Relaxed structures: Ta2Se5

Hydrostatic pressure was applied to Ta2Se5. The atoms and the lattice relaxed at each pressure.

Ta2Se5 (Cmmm), at 0.5 GPa, relaxed in PBE (VASP):
{"group": "Cmmm", "cell": {"a": 5.155, "b": 15.503, "c": 4.998}, "sites": [["Se", "2a", 0, 0, 0], ["Se", "4i", 0, 0.3312, 0], ["Se", "4j", 0, 0.1629, 0.5], ["Ta", "4i", 0, 0.1596, 0]]}

Ta2Se5 (Cmmm), at 1 GPa, relaxed in PBE (VASP):
{"group": "Cmmm", "cell": {"a": 5.144, "b": 15.424, "c": 4.99}, "sites": [["Se", "2a", 0, 0, 0], ["Se", "4i", 0, 0.3323, 0], ["Se", "4j", 0, 0.1635, 0.5], ["Ta", "4i", 0, 0.1602, 0]]}

Ta2Se5 (Cmmm), at 1.5 GPa, relaxed in PBE (VASP):
{"group": "Cmmm", "cell": {"a": 5.134, "b": 15.349, "c": 4.983}, "sites": [["Se", "2a", 0, 0, 0], ["Se", "4i", 0, 0.3333, 0], ["Se", "4j", 0, 0.1641, 0.5], ["Ta", "4i", 0, 0.1607, 0]]}

Ta2Se5 (Cmmm), at 2 GPa, relaxed in PBE (VASP):
{"group": "Cmmm", "cell": {"a": 5.125, "b": 15.275, "c": 4.975}, "sites": [["Se", "2a", 0, 0, 0], ["Se", "4i", 0, 0.3344, 0], ["Se", "4j", 0, 0.1646, 0.5], ["Ta", "4i", 0, 0.1612, 0]]}
